Trigonal Cs3AlGa2Bi3H3 from first principles

This crystal was built from CsGaBiH (P3m1) by replacing 33.3% of the Ga by Al in an ordered pattern. Relaxed with PBEsol (GPAW) in place of PBEsol (our DFT code), this cell has a mean distance from Ga to its nearest neighbour of 1.68 Å in place of 1.64 Å, so its geometry is uncertain.

How was it computed?
We optimised the atoms and lattice with plane-wave r2SCAN in our DFT code, keeping the symmetry. We then ran G0W0@HSE06 (VASP) on the result. For comparison we relaxed it with PBEsol (our DFT code) and the machine-learned potential SevenNet-l3i5.

Computing times, on virtual CPUs of a shared AMD EPYC server
Method | k-points | One run
r2SCAN (our DFT code) | 4×4×4 | 67 s on 1 CPU
PBEsol (our DFT code) | 4×4×4 | 38 s on 1 CPU
SCAN (GPAW) | 4×4×4 | not given
HLE17 (VASP) | 4×4×4 | not given
HSE06 (our DFT code) | 2×2×2 | 51 s on 1 CPU
HISS+SOC (our DFT code) | 2×2×2 | 3.2 min on 2 CPUs
G0W0@HSE06 (VASP) | 2×2×2 | not given
SevenNet-l3i5 | n/a | under 1 s on 1 CPU
One run is the wall time to compute the 12-atom cell from scratch, at fixed geometry with those k-points, plus any analysis of its bands, orbitals and charges, which differs between methods. Semilocal runs correct the energies, forces and stresses of HSE06 (our DFT code) and HISS+SOC (our DFT code) for a coarse k-mesh, and a single run's time leaves them out.

The G0W0@HSE06 gap is rough, as its basis and k-mesh aren't fully converged. Spin-orbit coupling is left out of the properties listed below, though the crystal holds Bi.

Where are the atoms?
The crystal is trigonal, R3 (No. 146, hexagonal axes), with a = 7.909 Å, c = 20.084 Å. Its sites are H 3a (0, 0, 0.9471), 3a (0, 0, 0.6130), 3a (0, 0, 0.2796); Al 3a (0, 0, 0.8652); Ga 3a (0, 0, 0.5319), 3a (0, 0, 0.1985); Cs 9b (0.0002, 0.6655, 0.0018); Bi 9b (0.0011, 0.3333, 0.1520). Cs has 3 H at 2.86 Å.

What is known of its stability?
At 0 K, PBEsol finds no imaginary vibration at the zone centre.

What does the calculation predict?
Property | r2SCAN | G0W0@HSE06 | PBEsol | SevenNet-l3i5
Band gap (eV) | 0.30 | 0.75 | 0.07 | n/a
Formation energy (eV/atom) | −0.363 | n/a | −0.280 | −0.285
Volume per atom (Å³) | 30.22 | n/a | 29.10 | 32.32
Bulk modulus (GPa) | 24 | n/a | 23 | 11
Harmonic-mean electron mass (m_e) | 0.028 | n/a | n/a | n/a
Harmonic-mean hole mass (m_e) | 0.05 | n/a | n/a | n/a

In r2SCAN the gap is direct in this ordered cell; the valence edge is mainly Bi p.